Relaxed structures: Ba2Ca4Bi3F2

One point defect at a time was put into Ba2Ca4Bi3F2: Bi vacancy (8-fold site); Bi vacancy (9-fold site); H interstitial. The perfect cell has 33 atoms. Its lattice was held, and the atoms relaxed.

Ba2Ca4Bi3F2 (I4/mmm), relaxed in r2SCAN:
{"group": "I4/mmm", "cell": {"a": 4.944, "c": 26.898}, "sites": [["Ba", "4e", 0, 0, 0.3004], ["Bi", "2a", 0, 0, 0], ["Bi", "4e", 0, 0, 0.1629], ["Ca", "8g", 0, 0.5, 0.0792], ["F", "4e", 0, 0, 0.4148]]}

Ba2Ca4Bi3F2 (I4/mmm), relaxed in PBEsol:
{"group": "I4/mmm", "cell": {"a": 4.895, "c": 26.577}, "sites": [["Ba", "4e", 0, 0, 0.3004], ["Bi", "2a", 0, 0, 0], ["Bi", "4e", 0, 0, 0.1636], ["Ca", "8g", 0, 0.5, 0.0795], ["F", "4e", 0, 0, 0.4146]]}

A neutral Bi vacancy (8-fold site) in Ba2Ca4Bi3F2 (I4/mmm), 33-atom cell, relaxed in r2SCAN:
{"group": "Fmmm", "cell": {"a": 6.992, "b": 20.977, "c": 26.898}, "sites": [["Ba", "8i", 0, 0, 0.3031], ["Ba", "16m", 0, 0.1652, 0.1977], ["Bi", "8h", 0, 0.1695, 0.5], ["Bi", "8i", 0, 0, 0.158], ["Bi", "16m", 0, 0.1664, 0.3375], ["Ca", "16j", 0.25, 0.25, 0.0791], ["Ca", "32p", 0.2493, 0.0826, 0.4249], ["F", "8i", 0, 0, 0.4118], ["F", "16m", 0, 0.1666, 0.0861]]}

A neutral Bi vacancy (8-fold site) in Ba2Ca4Bi3F2 (I4/mmm), 33-atom cell, relaxed in PBEsol:
{"group": "Fmmm", "cell": {"a": 6.922, "b": 20.767, "c": 26.577}, "sites": [["Ba", "8i", 0, 0, 0.3019], ["Ba", "16m", 0, 0.166, 0.1988], ["Bi", "8h", 0, 0.1679, 0.5], ["Bi", "8i", 0, 0, 0.1599], ["Bi", "16m", 0, 0.1664, 0.3372], ["Ca", "16j", 0.25, 0.25, 0.0792], ["Ca", "32p", 0.25, 0.083, 0.4232], ["F", "8i", 0, 0, 0.4137], ["F", "16m", 0, 0.1658, 0.0856]]}

A neutral Bi vacancy (9-fold site) in Ba2Ca4Bi3F2 (I4/mmm), 33-atom cell, relaxed in r2SCAN:
{"group": "Fmm2", "cell": {"a": 6.992, "b": 20.977, "c": 26.898}, "sites": [["Ba", "4a", 0, 0, 0.2981], ["Ba", "4a", 0, 0, 0.7064], ["Ba", "8c", 0, 0.1653, 0.8013], ["Ba", "8c", 0, 0.1657, 0.2005], ["Bi", "4a", 0, 0, 0.1614], ["Bi", "4a", 0, 0, 0.9989], ["Bi", "8c", 0, 0.1662, 0.6632], ["Bi", "8c", 0, 0.1665, 0.4998], ["Bi", "8c", 0, 0.1675, 0.3375], ["Ca", "8b", 0.25, 0.25, 0.0798], ["Ca", "8b", 0.25, 0.25, 0.4205], ["Ca", "16e", 0.249, 0.0833, 0.4204], ["Ca", "16e", 0.2496, 0.0828, 0.5792], ["F", "4a", 0, 0, 0.4135], ["F", "4a", 0, 0, 0.5836], ["F", "8c", 0, 0.1637, 0.9138], ["F", "8c", 0, 0.1668, 0.0852]]}

A neutral Bi vacancy (9-fold site) in Ba2Ca4Bi3F2 (I4/mmm), 33-atom cell, relaxed in PBEsol:
{"group": "Fmm2", "cell": {"a": 6.922, "b": 20.767, "c": 26.577}, "sites": [["Ba", "4a", 0, 0, 0.2983], ["Ba", "4a", 0, 0, 0.7052], ["Ba", "8c", 0, 0.1663, 0.8009], ["Ba", "8c", 0, 0.1667, 0.2], ["Bi", "4a", 0, 0, 0.1628], ["Bi", "4a", 0, 0, 0.9991], ["Bi", "8c", 0, 0.1658, 0.6639], ["Bi", "8c", 0, 0.1667, 0.4998], ["Bi", "8c", 0, 0.1668, 0.3364], ["Ca", "8b", 0.25, 0.25, 0.0799], ["Ca", "8b", 0.25, 0.25, 0.4202], ["Ca", "16e", 0.2487, 0.0835, 0.4206], ["Ca", "16e", 0.2496, 0.0829, 0.5795], ["F", "4a", 0, 0, 0.4135], ["F", "4a", 0, 0, 0.584], ["F", "8c", 0, 0.1638, 0.9136], ["F", "8c", 0, 0.1669, 0.0855]]}

A neutral H interstitial in Ba2Ca4Bi3F2 (I4/mmm), 33-atom cell, relaxed in r2SCAN:
{"group": "F222", "cell": {"a": 6.992, "b": 20.977, "c": 26.898}, "sites": [["Ba", "8h", 0.25, 0.25, 0.5503], ["Ba", "16k", 0.2311, 0.0785, 0.4513], ["Bi", "4c", 0.25, 0.25, 0.25], ["Bi", "8h", 0.25, 0.25, 0.0866], ["Bi", "8i", 0.25, 0.0836, 0.75], ["Bi", "16k", 0.2381, 0.0852, 0.911], ["Ca", "8g", 0, 0, 0.1711], ["Ca", "8g", 0, 0, 0.3282], ["Ca", "16k", 0.0051, 0.1672, 0.6708], ["Ca", "16k", 0.0062, 0.1663, 0.1708], ["F", "8h", 0.25, 0.25, 0.6652], ["F", "16k", 0.2438, 0.0832, 0.3348], ["H", "4b", 0, 0, 0.5]]}

A neutral H interstitial in Ba2Ca4Bi3F2 (I4/mmm), 33-atom cell, relaxed in PBEsol:
{"group": "F222", "cell": {"a": 6.922, "b": 20.767, "c": 26.577}, "sites": [["Ba", "8h", 0.25, 0.25, 0.0502], ["Ba", "16k", 0.2321, 0.0785, 0.9514], ["Bi", "4d", 0.25, 0.25, 0.75], ["Bi", "8h", 0.25, 0.25, 0.586], ["Bi", "8i", 0.25, 0.0837, 0.25], ["Bi", "16k", 0.2391, 0.0851, 0.4119], ["Ca", "8g", 0, 0, 0.1714], ["Ca", "8g", 0, 0, 0.3291], ["Ca", "16k", 0.0044, 0.1671, 0.1705], ["Ca", "16k", 0.0055, 0.1664, 0.6706], ["F", "8h", 0.25, 0.25, 0.1649], ["F", "16k", 0.2446, 0.0833, 0.835], ["H", "4a", 0, 0, 0]]}
